Crystal record: GdPt5 (P6/mmm)

This crystal was built from YNi5 (P6/mmm) by replacing Ni by Pt, then replacing Y by Gd.

Method
Structure relaxed by PBEsol in the program VASP. Relaxed separately: the machine-learned potential PET-OMat-S.

Computing times, on virtual CPUs of a shared server
Method | k-points | One run
PBEsol (VASP) | 8×8×9 | 3.5 min on 2 CPUs
rSCAN (VASP) | 8×8×9 | 13 min on 2 CPUs
PET-OMat-S | n/a | under 1 s on 1 CPU
One run is the wall time to compute the 6-atom cell from scratch, at fixed geometry with those k-points, plus any analysis of its bands, orbitals and charges, which differs between methods.

The density of states is a broadened average over interpolated bands, and can be 20% or more from the value at the Fermi level itself. PBEsol: Without U the 4f levels lie too near the Fermi level. Bulk GdPt5 was computed with parallel spins. At its relaxed geometry under PBEsol, one antiparallel start ends within 15 meV per magnetic atom, so the true order is left open.

Structure
Hexagonal, P6/mmm (No. 191), with a = 5.297 Å, c = 4.394 Å
Pt 3g (0, 1/2, 1/2), 2c (1/3, 2/3, 0)
Gd 1a (0, 0, 0)

Stability
At 0 K, PET-OMat-S finds no imaginary vibration in a supercell of 48 atoms.

Properties
Formation energy (eV/atom): PBEsol gives −0.676, PET-OMat-S gives −0.689
Spin moment per atom (μB): PBEsol gives 1.15
Volume per atom (Å³): PBEsol gives 17.80, PET-OMat-S gives 18.47
Bulk modulus (GPa): PET-OMat-S gives 180
Density of states at E_F (states/eV per atom): PBEsol gives 0.73

It has no band gap in PBEsol, and the states at the Fermi level are mainly Pt d.